Relaxed structures: La8Bi3Te4Se

In La8Bi3Te4Se, one Te atom in 8 (site 2 of 2) was replaced by S or I. All runs used one cell of 32 atoms, in which the atoms and the lattice relaxed.

La8Bi3Te4Se (R-3m), relaxed in r2SCAN:
{"group": "R-3m", "cell": {"a": 9.217, "c": 22.555}, "sites": [["Bi", "9d", 0, 0.5, 0.5], ["La", "6c", 0, 0, 0.2499], ["La", "18h", 0.0107, 0.5053, 0.2472], ["Se", "3b", 0, 0, 0.5], ["Te", "3a", 0, 0, 0], ["Te", "9e", 0, 0.5, 0]]}

La8Bi3Te4Se (R-3m), relaxed in PBEsol:
{"group": "R-3m", "cell": {"a": 9.082, "c": 22.165}, "sites": [["Bi", "9d", 0, 0.5, 0.5], ["La", "6c", 0, 0, 0.2507], ["La", "18h", 0.0117, 0.5058, 0.2477], ["Se", "3b", 0, 0, 0.5], ["Te", "3a", 0, 0, 0], ["Te", "9e", 0, 0.5, 0]]}

La8Bi3Te4Se (R-3m), relaxed in HSE06:
{"group": "R-3m", "cell": {"a": 9.171, "c": 22.435}, "sites": [["Bi", "9d", 0, 0.5, 0.5], ["La", "6c", 0, 0, 0.2499], ["La", "18h", 0.0117, 0.5058, 0.247], ["Se", "3b", 0, 0, 0.5], ["Te", "3a", 0, 0, 0], ["Te", "9e", 0, 0.5, 0]]}

La8Bi3Te4Se (R-3m), relaxed in HISS:
{"group": "R-3m", "cell": {"a": 9.178, "c": 22.468}, "sites": [["Bi", "9d", 0, 0.5, 0.5], ["La", "6c", 0, 0, 0.2496], ["La", "18h", 0.0113, 0.5056, 0.2469], ["Se", "3b", 0, 0, 0.5], ["Te", "3a", 0, 0, 0], ["Te", "9e", 0, 0.5, 0]]}

S substituting for Te (site 2 of 2) in La8Bi3Te4Se (R-3m), 1 in 8, relaxed in r2SCAN:
{"group": "C2/m", "cell": {"a": 15.877, "b": 9.184, "c": 15.832, "beta": 109.61}, "sites": [["Bi", "4i", 0.2468, 0.5, 0.7404], ["Bi", "8j", 0.0007, 0.2502, 0.2514], ["La", "4i", 0.1186, 0, 0.3832], ["La", "4i", 0.1258, 0.5, 0.8721], ["La", "4i", 0.1283, 0, 0.8694], ["La", "4i", 0.1299, 0.5, 0.3727], ["La", "8j", 0.1219, 0.2284, 0.6211], ["La", "8j", 0.1306, 0.2547, 0.1316], ["S", "2c", 0, 0, 0.5], ["Se", "4i", 0.2495, 0, 0.7489], ["Te", "2a", 0, 0, 0], ["Te", "2b", 0, 0.5, 0], ["Te", "2d", 0, 0.5, 0.5], ["Te", "4e", 0.25, 0.25, 0], ["Te", "4f", 0.25, 0.25, 0.5]]}

S substituting for Te (site 2 of 2) in La8Bi3Te4Se (R-3m), 1 in 8, relaxed in PBEsol:
{"group": "C2/m", "cell": {"a": 15.637, "b": 9.053, "c": 15.565, "beta": 109.69}, "sites": [["Bi", "4i", 0.2465, 0.5, 0.7396], ["Bi", "8j", 0.0006, 0.2502, 0.2512], ["La", "4i", 0.1186, 0, 0.3842], ["La", "4i", 0.1262, 0.5, 0.8732], ["La", "4i", 0.1291, 0, 0.8703], ["La", "4i", 0.1302, 0.5, 0.3732], ["La", "8j", 0.1215, 0.2277, 0.6201], ["La", "8j", 0.1307, 0.2554, 0.131], ["S", "2c", 0, 0, 0.5], ["Se", "4i", 0.2493, 0, 0.7485], ["Te", "2a", 0, 0, 0], ["Te", "2b", 0, 0.5, 0], ["Te", "2d", 0, 0.5, 0.5], ["Te", "4e", 0.25, 0.25, 0], ["Te", "4f", 0.25, 0.25, 0.5]]}

S substituting for Te (site 2 of 2) in La8Bi3Te4Se (R-3m), 1 in 8, relaxed in HSE06:
{"group": "C2/m", "cell": {"a": 15.793, "b": 9.144, "c": 15.742, "beta": 109.66}, "sites": [["Bi", "4i", 0.2465, 0.5, 0.7399], ["Bi", "8j", 0.0007, 0.2505, 0.2513], ["La", "4i", 0.1182, 0, 0.3832], ["La", "4i", 0.126, 0.5, 0.8721], ["La", "4i", 0.1286, 0, 0.8689], ["La", "4i", 0.1301, 0.5, 0.3727], ["La", "8j", 0.1218, 0.2269, 0.621], ["La", "8j", 0.1309, 0.255, 0.1318], ["S", "2c", 0, 0, 0.5], ["Se", "4i", 0.2498, 0, 0.7489], ["Te", "2a", 0, 0, 0], ["Te", "2b", 0, 0.5, 0], ["Te", "2d", 0, 0.5, 0.5], ["Te", "4e", 0.25, 0.25, 0], ["Te", "4f", 0.25, 0.25, 0.5]]}

I substituting for Te (site 2 of 2) in La8Bi3Te4Se (R-3m), 1 in 8, relaxed in r2SCAN:
{"group": "C2/m", "cell": {"a": 15.999, "b": 9.208, "c": 15.943, "beta": 109.41}, "sites": [["Bi", "4i", 0.2492, 0, 0.2473], ["Bi", "8j", 0.0001, 0.2494, 0.7489], ["I", "2c", 0, 0, 0.5], ["La", "4i", 0.1242, 0.5, 0.8749], ["La", "4i", 0.1284, 0, 0.3731], ["La", "4i", 0.129, 0, 0.8704], ["La", "4i", 0.1299, 0.5, 0.3709], ["La", "8j", 0.1289, 0.2595, 0.1294], ["La", "8j", 0.1328, 0.2449, 0.6318], ["Se", "4i", 0.2497, 0.5, 0.2494], ["Te", "2a", 0, 0, 0], ["Te", "2b", 0, 0.5, 0], ["Te", "2d", 0, 0.5, 0.5], ["Te", "4e", 0.25, 0.25, 0], ["Te", "4f", 0.25, 0.25, 0.5]]}

I substituting for Te (site 2 of 2) in La8Bi3Te4Se (R-3m), 1 in 8, relaxed in PBEsol:
{"group": "C2/m", "cell": {"a": 15.76, "b": 9.075, "c": 15.658, "beta": 109.5}, "sites": [["Bi", "4i", 0.2495, 0, 0.2482], ["Bi", "8j", 0, 0.2495, 0.7491], ["I", "2c", 0, 0, 0.5], ["La", "4i", 0.1247, 0.5, 0.8759], ["La", "4i", 0.1279, 0, 0.3748], ["La", "4i", 0.1297, 0, 0.8712], ["La", "4i", 0.1304, 0.5, 0.3717], ["La", "8j", 0.1289, 0.2598, 0.1287], ["La", "8j", 0.1318, 0.2431, 0.6302], ["Se", "4i", 0.2497, 0.5, 0.2495], ["Te", "2a", 0, 0, 0], ["Te", "2b", 0, 0.5, 0], ["Te", "2d", 0, 0.5, 0.5], ["Te", "4e", 0.25, 0.25, 0], ["Te", "4f", 0.25, 0.25, 0.5]]}

I substituting for Te (site 2 of 2) in La8Bi3Te4Se (R-3m), 1 in 8, relaxed in HSE06:
{"group": "C2/m", "cell": {"a": 15.929, "b": 9.156, "c": 15.855, "beta": 109.39}, "sites": [["Bi", "4i", 0.2492, 0, 0.2469], ["Bi", "8j", 0.0001, 0.2494, 0.7487], ["I", "2c", 0, 0, 0.5], ["La", "4i", 0.1241, 0.5, 0.8748], ["La", "4i", 0.1288, 0, 0.3727], ["La", "4i", 0.1294, 0, 0.8699], ["La", "4i", 0.1306, 0.5, 0.3705], ["La", "8j", 0.1293, 0.2605, 0.13], ["La", "8j", 0.1339, 0.2439, 0.6326], ["Se", "4i", 0.2496, 0.5, 0.249], ["Te", "2a", 0, 0, 0], ["Te", "2b", 0, 0.5, 0], ["Te", "2d", 0, 0.5, 0.5], ["Te", "4e", 0.25, 0.25, 0], ["Te", "4f", 0.25, 0.25, 0.5]]}

I substituting for Te (site 2 of 2) in La8Bi3Te4Se (R-3m), 1 in 8, relaxed in HISS:
{"group": "C2/m", "cell": {"a": 15.939, "b": 9.163, "c": 15.879, "beta": 109.38}, "sites": [["Bi", "4i", 0.2492, 0, 0.2468], ["Bi", "8j", 0.0001, 0.2493, 0.7487], ["I", "2c", 0, 0, 0.5], ["La", "4i", 0.1239, 0.5, 0.8744], ["La", "4i", 0.1288, 0, 0.3723], ["La", "4i", 0.1291, 0, 0.8697], ["La", "4i", 0.1303, 0.5, 0.3702], ["La", "8j", 0.1293, 0.2602, 0.1302], ["La", "8j", 0.1339, 0.2444, 0.6328], ["Se", "4i", 0.2496, 0.5, 0.249], ["Te", "2a", 0, 0, 0], ["Te", "2b", 0, 0.5, 0], ["Te", "2d", 0, 0.5, 0.5], ["Te", "4e", 0.25, 0.25, 0], ["Te", "4f", 0.25, 0.25, 0.5]]}
